Relaxed structures: Cs2GeClBr5

In Cs2GeClBr5, one Ge atom in 4 was replaced by Si or Sn. All runs used one cell of 36 atoms, in which the atoms and the lattice relaxed.

Cs2GeClBr5 (I4mm), relaxed in r2SCAN (VASP):
{"group": "I4mm", "cell": {"a": 7.589, "c": 10.819}, "sites": [["Br", "2a", 0, 0, 0.519], ["Br", "8c", 0.233, 0.233, 0.7507], ["Cl", "2a", 0, 0, 0.9656], ["Cs", "4b", 0, 0.5, 0.4999], ["Ge", "2a", 0, 0, 0.7515]]}

Si substituting for Ge in Cs2GeClBr5 (I4mm), 1 in 4, relaxed in r2SCAN (VASP):
{"group": "I4mm", "cell": {"a": 10.723, "c": 21.587}, "sites": [["Br", "2a", 0, 0, 0.2364], ["Br", "2a", 0, 0, 0.7408], ["Br", "4b", 0, 0.5, 0.4908], ["Br", "8d", 0, 0.2263, 0.1244], ["Br", "8d", 0, 0.2333, 0.6248], ["Br", "8d", 0, 0.2668, 0.3747], ["Br", "8d", 0, 0.2668, 0.8747], ["Cl", "2a", 0, 0, 0.0211], ["Cl", "2a", 0, 0, 0.5172], ["Cl", "4b", 0, 0.5, 0.267], ["Cs", "8c", 0.2493, 0.2493, 0.2497], ["Cs", "8c", 0.2499, 0.2499, 0.5004], ["Ge", "2a", 0, 0, 0.6245], ["Ge", "4b", 0, 0.5, 0.3743], ["Si", "2a", 0, 0, 0.1234]]}

Si substituting for Ge in Cs2GeClBr5 (I4mm), 1 in 4, relaxed in PBEsol (VASP):
{"group": "I4mm", "cell": {"a": 10.559, "c": 21.258}, "sites": [["Br", "2a", 0, 0, 0.2377], ["Br", "2a", 0, 0, 0.7423], ["Br", "4b", 0, 0.5, 0.4922], ["Br", "8d", 0, 0.2288, 0.1245], ["Br", "8d", 0, 0.2361, 0.6248], ["Br", "8d", 0, 0.2639, 0.3747], ["Br", "8d", 0, 0.2639, 0.8747], ["Cl", "2a", 0, 0, 0.0198], ["Cl", "2a", 0, 0, 0.5157], ["Cl", "4b", 0, 0.5, 0.2656], ["Cs", "8c", 0.2494, 0.2494, 0.2497], ["Cs", "8c", 0.2499, 0.2499, 0.5003], ["Ge", "2a", 0, 0, 0.6245], ["Ge", "4b", 0, 0.5, 0.3743], ["Si", "2a", 0, 0, 0.1235]]}

Sn substituting for Ge in Cs2GeClBr5 (I4mm), 1 in 4, relaxed in r2SCAN (VASP):
{"group": "I4mm", "cell": {"a": 10.772, "c": 21.688}, "sites": [["Br", "2a", 0, 0, 0.2464], ["Br", "2a", 0, 0, 0.7403], ["Br", "4b", 0, 0.5, 0.49], ["Br", "8d", 0, 0.2318, 0.6245], ["Br", "8d", 0, 0.2439, 0.125], ["Br", "8d", 0, 0.2678, 0.8746], ["Br", "8d", 0, 0.2678, 0.3745], ["Cl", "2a", 0, 0, 0.0113], ["Cl", "2a", 0, 0, 0.517], ["Cl", "4b", 0, 0.5, 0.2675], ["Cs", "8c", 0.2487, 0.2487, 0.7506], ["Cs", "8c", 0.2492, 0.2492, 0.4995], ["Ge", "2a", 0, 0, 0.624], ["Ge", "4b", 0, 0.5, 0.3742], ["Sn", "2a", 0, 0, 0.125]]}

Sn substituting for Ge in Cs2GeClBr5 (I4mm), 1 in 4, relaxed in PBEsol (VASP):
{"group": "I4mm", "cell": {"a": 10.607, "c": 21.373}, "sites": [["Br", "2a", 0, 0, 0.248], ["Br", "2a", 0, 0, 0.7417], ["Br", "4b", 0, 0.5, 0.4914], ["Br", "8d", 0, 0.2347, 0.6246], ["Br", "8d", 0, 0.2471, 0.125], ["Br", "8d", 0, 0.2649, 0.8746], ["Br", "8d", 0, 0.265, 0.3745], ["Cl", "2a", 0, 0, 0.0098], ["Cl", "2a", 0, 0, 0.5158], ["Cl", "4b", 0, 0.5, 0.2661], ["Cs", "8c", 0.2488, 0.2488, 0.7505], ["Cs", "8c", 0.2491, 0.2491, 0.4995], ["Ge", "2a", 0, 0, 0.6242], ["Ge", "4b", 0, 0.5, 0.3742], ["Sn", "2a", 0, 0, 0.125]]}
